Computed properties of BaCa2ZnSe4 (Cmcm)

The starting structure is a calculated one from the Alexandria database (agm004777903).

Method
r2SCAN: meta-GGA DFT (our DFT code), gave the structure
PBEsol: plane-wave DFT (our DFT code), relaxed for itself
MACE-MPA-0: machine-learned potential, relaxed for itself

Computing times, on virtual CPUs of a shared AMD EPYC server
Method | k-points | One run
r2SCAN (our DFT code) | 7×7×2 | 1.9 min on 2 CPUs
PBEsol (our DFT code) | 7×7×2 | 79 s on 2 CPUs
SCAN+rVV10 (VASP) | 7×7×2 | not given
CAM-B3LYP (our DFT code) | 3×3×1 | 70 s on 2 CPUs
HSE06 (our DFT code) | 3×3×1 | 49 s on 2 CPUs
CAM-B3LYP (VASP) | 4×4×1 | not given
HSE06 (VASP) | 3×3×1 | not given
MACE-MPA-0 | n/a | under 1 s on 1 CPU
One run is the wall time to compute the 16-atom cell from scratch, at fixed geometry with those k-points, plus any analysis of its bands, orbitals and charges, which differs between methods. Semilocal runs correct the energies, forces and stresses of CAM-B3LYP (our DFT code), HSE06 (our DFT code) and HSE06 (VASP) for a coarse k-mesh, and a single run's time leaves them out.

Structure
Orthorhombic, Cmcm (No. 63), with a = 4.214 Å, b = 14.272 Å, c = 14.582 Å
Ca 8f (0, 0.6293, 0.0526)
Zn 4c (0, 0.1609, 1/4)
Se 4a (0, 0, 0), 4c (0, 0.5642, 1/4), 8f (0, 0.2646, 0.1186)
Ba 4c (0, 0.1141, 3/4)

Ba has 6 Se at 3.30 to 3.33 Å; Ca has 6 Se at 2.90 to 3.02 Å; Zn has 4 Se at 2.42 to 2.52 Å.

Stability
At 0 K, PBEsol finds it unstable, with imaginary vibration at the zone centre (down to 32i cm⁻¹).

Properties
Method | Formation energy (eV/atom) | Bulk modulus (GPa) | Shear modulus (GPa)
r2SCAN | −1.940 | n/a | n/a
PBEsol | −1.683 | 47 | 24
MACE-MPA-0 | −1.682 | 44 | 23

r2SCAN+D4 in our DFT code has no result, as its dispersion term jumps near this geometry.